Relaxed structures: Ni3Si

The crystal structure of Ni3Si was changed from Pm-3m to I4/mmm or P63/mmc. The composition was held, and the atoms and the lattice relaxed within each structure's symmetry.

Ni3Si (Pm-3m), relaxed in r2SCAN-L (VASP):
{"group": "Pm-3m", "cell": {"a": 3.484}, "sites": [["Ni", "3c", 0, 0.5, 0.5], ["Si", "1a", 0, 0, 0]]}

Ni3Si (I4/mmm), unstable to distortion according to a learned potential, relaxed in AM05 (VASP):
{"group": "I4/mmm", "cell": {"a": 3.533, "c": 6.637}, "sites": [["Ni", "2a", 0, 0, 0], ["Ni", "4d", 0, 0.5, 0.25], ["Si", "2b", 0, 0, 0.5]]}

Ni3Si (I4/mmm), unstable to distortion according to a learned potential, relaxed in r2SCAN-L (VASP):
{"group": "I4/mmm", "cell": {"a": 3.561, "c": 6.695}, "sites": [["Ni", "2a", 0, 0, 0], ["Ni", "4d", 0, 0.5, 0.25], ["Si", "2b", 0, 0, 0.5]]}

Ni3Si (P63/mmc), relaxed in AM05 (VASP):
{"group": "P6_3/mmc", "cell": {"a": 4.923, "c": 3.94}, "sites": [["Ni", "6h", 0.168, 0.3359, 0.25], ["Si", "2d", "1/3", "2/3", 0.75]]}

Ni3Si (P63/mmc), relaxed in r2SCAN-L (VASP):
{"group": "P6_3/mmc", "cell": {"a": 4.967, "c": 3.973}, "sites": [["Ni", "6h", 0.1683, 0.3367, 0.25], ["Si", "2d", "1/3", "2/3", 0.75]]}
